Relaxed structures: Hf2ZrS2Se4

Sheets with different numbers of (001) layers were taken from layered Hf2ZrS2Se4, stacked as in the bulk. Indices refer to the conventional cell of the ordered crystal (Cm). On the hexagonal axes of the simpler crystal in which S and Se aren't told apart, (001) is of the type {0001}. Each sheet stands free in vacuum, and its atoms and in-plane lattice relaxed.

Hf2ZrS2Se4 (Cm), relaxed in r2SCAN+D3(BJ):
{"group": "Cm", "cell": {"a": 6.444, "b": 11.171, "c": 6.112, "beta": 90.08}, "sites": [["Hf", "4b", 0.3351, 0.3315, 0.9924], ["S", "4b", 0.1647, 0.1686, 0.765], ["Se", "2a", 0.1697, 0.5, 0.737], ["Se", "2a", 0.4966, 0.5, 0.2523], ["Se", "4b", 0.0021, 0.3334, 0.2527], ["Zr", "2a", 0.3299, 0, 0.9903]]}

Hf2ZrS2Se4 (Cm), relaxed in rVV10:
{"group": "Cm", "cell": {"a": 6.512, "b": 11.286, "c": 6.104, "beta": 90.09}, "sites": [["Hf", "4b", 0.3355, 0.3313, 0.9916], ["S", "4b", 0.1647, 0.1684, 0.7613], ["Se", "2a", 0.1691, 0.5, 0.7316], ["Se", "2a", 0.4968, 0.5, 0.2574], ["Se", "4b", 0.0018, 0.3335, 0.2578], ["Zr", "2a", 0.3301, 0, 0.9895]]}

A sheet of Hf2ZrS2Se4 (Cm), 1 layer, relaxed in r2SCAN+D3(BJ):
9
Lattice="6.4579 0 0 -3.229 5.5955 0 0 0 16.2069" pbc="T T F"
Se 0.029 0 6.528
Se 3.217 1.861 6.526
Se -0.012 3.734 6.526
Zr 4.323 0 8.131
Hf 1.064 1.884 8.116
Hf 4.293 3.711 8.116
S -1.065 1.887 9.5
S 2.164 3.708 9.5
Se 2.131 0 9.69

A sheet of Hf2ZrS2Se4 (Cm), 1 layer, relaxed in rVV10:
9
Lattice="6.5168 0 0 -3.2584 5.6463 0 0 0 16.2069" pbc="T T F"
Se 0.028 0 6.501
Se 3.247 1.875 6.498
Se -0.011 3.772 6.498
Zr 4.363 0 8.137
Hf 1.073 1.902 8.121
Hf 4.331 3.744 8.121
S -1.075 1.902 9.517
S 2.183 3.744 9.517
Se 2.153 0 9.722

A sheet of Hf2ZrS2Se4 (Cm), 2 layers, relaxed in r2SCAN+D3(BJ):
18
Lattice="6.4509 0 0 -3.2255 5.59 0 0 0 22.3462" pbc="T T F"
Se 0.026 0 6.529
Se 3.211 1.859 6.527
Se -0.015 3.731 6.527
Zr 4.319 0 8.134
Hf 1.06 1.885 8.117
Hf 4.285 3.705 8.117
S -1.066 1.885 9.508
S 2.159 3.705 9.508
Se 2.126 0 9.68
Se 0.014 0 12.666
Se 3.203 1.863 12.664
Se -0.023 3.727 12.664
Zr 4.306 0 14.264
Hf 1.051 1.882 14.255
Hf 4.276 3.708 14.255
S -1.076 1.885 15.638
S 2.15 3.705 15.638
Se 2.117 0 15.828

A sheet of Hf2ZrS2Se4 (Cm), 2 layers, relaxed in rVV10:
18
Lattice="6.5139 0 0 -3.2569 5.6442 0 0 0 22.3462" pbc="T T F"
Se 0.026 0 6.507
Se 3.243 1.875 6.505
Se -0.014 3.77 6.505
Zr 4.362 0 8.144
Hf 1.068 1.904 8.128
Hf 4.325 3.74 8.128
S -1.078 1.901 9.534
S 2.179 3.743 9.534
Se 2.15 0 9.717
Se 0.012 0 12.631
Se 3.235 1.879 12.629
Se -0.021 3.766 12.629
Zr 4.348 0 14.265
Hf 1.06 1.901 14.254
Hf 4.317 3.743 14.254
S -1.087 1.901 15.65
S 2.17 3.743 15.65
Se 2.141 0 15.854
